Tetragonal Ba3Zr2S4Te3 from first principles

The starting structure is that of Ba3Zr2S7 (I4/mmm), with 3/7 of the S replaced by Te in one ordered arrangement.

Method
VASP relaxed the cell in PBE, with PBE PAW potentials (S, Zr_sv, Te, Ba_sv_GW), a 520 eV cutoff, Gaussian smearing of 0.1 eV. A copy was also relaxed with the machine-learned potential PET-OMAD-S.

Computing times, on virtual CPUs of a shared server
Method | k-points | One run
PBE (VASP) | 7×7×7 | 2.9 min on 8 CPUs
LAK (VASP) | 7×7×7 | 9.5 min on 12 CPUs
PET-OMAD-S | n/a | under 1 s on 1 CPU
One run is the wall time to compute the 12-atom cell from scratch, at fixed geometry with those k-points, plus any analysis of its bands, orbitals and charges, which differs between methods.

A machine-learned potential finds that this structure, once disturbed, distorts and gains at least 61 meV per atom. The density of states is a broadened average over interpolated bands, and can be 20% or more from the value at the Fermi level itself. The formation energy's elemental references include the S8 molecule.

Structure
The crystal is tetragonal (I4mm). Its primitive cell in POSCAR format:
Ba3Zr2S4Te3
1.0
0 -5.1143 0
-5.1143 0 0
2.5572 -2.5572 -14.842
S Zr Te Ba
4 2 3 3
Direct
0.5955 0.9045 0.8089
0.0955 0.4045 0.8089
0.5126 0.4874 0.9748
0.6869 0.3131 0.6262
0.433 0.567 0.1339
0.6063 0.3936 0.7873
0.2827 0.7173 0.4346
0.3959 0.1041 0.2083
0.8959 0.6041 0.2083
0.1713 0.8287 0.6574
0.7986 0.2014 0.4028
0.0258 0.9742 0.9484

Stability
At 0 K, PET-OMAD-S finds a vibration that is very soft or unstable.

Properties
Property | PBE | PET-OMAD-S
Formation energy (eV/atom) | −1.544 | −1.538
Volume per atom (Å³) | 32.35 | 30.79
Bulk modulus (GPa) | n/a | 38
Density of states within 0.4 eV of E_F (states/eV per atom) | 0.17 | n/a

It has no band gap in PBE, and the states at the Fermi level are mainly Te p and Zr d.